Relaxed structures: CoNi3Si8

A uniaxial stress strained CoNi3Si8 along [010]. Positive strain is tensile. Indices refer to the conventional cell of the ordered crystal (C2/m). On the cubic axes of the simpler crystal in which Co and Ni aren't told apart, [010] is of the type <110>. The atoms and the rest of the lattice relaxed, so that the only stress is the imposed one.

CoNi3Si8 (C2/m), relaxed in LDA (VASP):
{"group": "C2/m", "cell": {"a": 12.497, "b": 3.773, "c": 6.512, "beta": 100.19}, "sites": [["Co", "2a", 0, 0, 0], ["Ni", "2d", 0, 0.5, 0.5], ["Ni", "4i", 0.2491, 0, 0.7486], ["Si", "4i", 0.0606, 0, 0.69], ["Si", "4i", 0.0615, 0.5, 0.1837], ["Si", "4i", 0.1858, 0, 0.0624], ["Si", "4i", 0.1862, 0.5, 0.5619]]}

CoNi3Si8 (C2/m), relaxed in MS2 (VASP):
{"group": "C2/m", "cell": {"a": 12.56, "b": 3.789, "c": 6.543, "beta": 100.19}, "sites": [["Co", "2a", 0, 0, 0], ["Ni", "2d", 0, 0.5, 0.5], ["Ni", "4i", 0.2491, 0, 0.7484], ["Si", "4i", 0.0606, 0, 0.6897], ["Si", "4i", 0.0616, 0.5, 0.1844], ["Si", "4i", 0.1859, 0, 0.0623], ["Si", "4i", 0.186, 0.5, 0.5618]]}

CoNi3Si8 (C2/m), relaxed in PBE (SIESTA):
{"group": "C2/m", "cell": {"a": 12.734, "b": 3.847, "c": 6.637, "beta": 100.23}, "sites": [["Co", "2a", 0, 0, 0], ["Ni", "2d", 0, 0.5, 0.5], ["Ni", "4i", 0.2491, 0, 0.7487], ["Si", "4i", 0.0604, 0, 0.69], ["Si", "4i", 0.0614, 0.5, 0.1834], ["Si", "4i", 0.1857, 0, 0.0625], ["Si", "4i", 0.1863, 0.5, 0.562]]}

CoNi3Si8 (C2/m), -1% uniaxial strain along [010], relaxed in LDA (VASP):
{"group": "C2/m", "cell": {"a": 12.503, "b": 3.735, "c": 6.538, "beta": 99.81}, "sites": [["Co", "2a", 0, 0, 0], ["Ni", "2d", 0, 0.5, 0.5], ["Ni", "4i", 0.2491, 0, 0.7485], ["Si", "4i", 0.0609, 0, 0.6907], ["Si", "4i", 0.0617, 0.5, 0.1843], ["Si", "4i", 0.1855, 0, 0.0615], ["Si", "4i", 0.1859, 0.5, 0.5611]]}

CoNi3Si8 (C2/m), -1% uniaxial strain along [010], relaxed in PBE (SIESTA):
{"group": "C2/m", "cell": {"a": 12.748, "b": 3.809, "c": 6.662, "beta": 99.88}, "sites": [["Co", "2a", 0, 0, 0], ["Ni", "2d", 0, 0.5, 0.5], ["Ni", "4i", 0.2491, 0, 0.7487], ["Si", "4i", 0.0609, 0, 0.6908], ["Si", "4i", 0.0616, 0.5, 0.1841], ["Si", "4i", 0.1854, 0, 0.0615], ["Si", "4i", 0.1859, 0.5, 0.5611]]}

CoNi3Si8 (C2/m), +1% uniaxial strain along [010], relaxed in LDA (VASP):
{"group": "C2/m", "cell": {"a": 12.487, "b": 3.81, "c": 6.487, "beta": 100.55}, "sites": [["Co", "2a", 0, 0, 0], ["Ni", "2d", 0, 0.5, 0.5], ["Ni", "4i", 0.249, 0, 0.7487], ["Si", "4i", 0.0602, 0, 0.6892], ["Si", "4i", 0.0613, 0.5, 0.1832], ["Si", "4i", 0.186, 0, 0.0632], ["Si", "4i", 0.1865, 0.5, 0.5627]]}

CoNi3Si8 (C2/m), +1% uniaxial strain along [010], relaxed in PBE (SIESTA):
{"group": "C2/m", "cell": {"a": 12.717, "b": 3.886, "c": 6.614, "beta": 100.52}, "sites": [["Co", "2a", 0, 0, 0], ["Ni", "2d", 0, 0.5, 0.5], ["Ni", "4i", 0.249, 0, 0.7488], ["Si", "4i", 0.06, 0, 0.6892], ["Si", "4i", 0.0611, 0.5, 0.1828], ["Si", "4i", 0.186, 0, 0.0634], ["Si", "4i", 0.1867, 0.5, 0.5629]]}

CoNi3Si8 (C2/m), +2% uniaxial strain along [010], relaxed in LDA (VASP):
{"group": "C2/m", "cell": {"a": 12.466, "b": 3.848, "c": 6.468, "beta": 100.83}, "sites": [["Co", "2a", 0, 0, 0], ["Ni", "2d", 0, 0.5, 0.5], ["Ni", "4i", 0.2489, 0, 0.7488], ["Si", "4i", 0.0598, 0, 0.6885], ["Si", "4i", 0.061, 0.5, 0.1827], ["Si", "4i", 0.1864, 0, 0.064], ["Si", "4i", 0.187, 0.5, 0.5635]]}

CoNi3Si8 (C2/m), +2% uniaxial strain along [010], relaxed in MS2 (VASP):
{"group": "C2/m", "cell": {"a": 12.527, "b": 3.865, "c": 6.491, "beta": 100.97}, "sites": [["Co", "2a", 0, 0, 0], ["Ni", "2d", 0, 0.5, 0.5], ["Ni", "4i", 0.2489, 0, 0.7488], ["Si", "4i", 0.0596, 0, 0.6876], ["Si", "4i", 0.061, 0.5, 0.1828], ["Si", "4i", 0.1867, 0, 0.0645], ["Si", "4i", 0.187, 0.5, 0.5638]]}

CoNi3Si8 (C2/m), +2% uniaxial strain along [010], relaxed in PBE (SIESTA):
{"group": "C2/m", "cell": {"a": 12.699, "b": 3.925, "c": 6.592, "beta": 100.76}, "sites": [["Co", "2a", 0, 0, 0], ["Ni", "2d", 0, 0.5, 0.5], ["Ni", "4i", 0.2489, 0, 0.7489], ["Si", "4i", 0.0596, 0, 0.6883], ["Si", "4i", 0.0609, 0.5, 0.1822], ["Si", "4i", 0.1863, 0, 0.0644], ["Si", "4i", 0.1871, 0.5, 0.5638]]}

CoNi3Si8 (C2/m), +2% uniaxial strain along [010], other dimensions held, relaxed in LDA (VASP):
{"group": "C2/m", "cell": {"a": 12.499, "b": 3.848, "c": 6.511, "beta": 100.18}, "sites": [["Co", "2a", 0, 0, 0], ["Ni", "2d", 0, 0.5, 0.5], ["Ni", "4i", 0.249, 0, 0.7487], ["Si", "4i", 0.0599, 0, 0.6883], ["Si", "4i", 0.0609, 0.5, 0.1822], ["Si", "4i", 0.1862, 0, 0.064], ["Si", "4i", 0.1869, 0.5, 0.5637]]}

CoNi3Si8 (C2/m), +2% uniaxial strain along [010], other dimensions held, relaxed in PBE (SIESTA):
{"group": "C2/m", "cell": {"a": 12.73, "b": 3.925, "c": 6.637, "beta": 100.23}, "sites": [["Co", "2a", 0, 0, 0], ["Ni", "2d", 0, 0.5, 0.5], ["Ni", "4i", 0.2491, 0, 0.7489], ["Si", "4i", 0.0597, 0, 0.6883], ["Si", "4i", 0.0608, 0.5, 0.1819], ["Si", "4i", 0.1862, 0, 0.0642], ["Si", "4i", 0.1871, 0.5, 0.564]]}
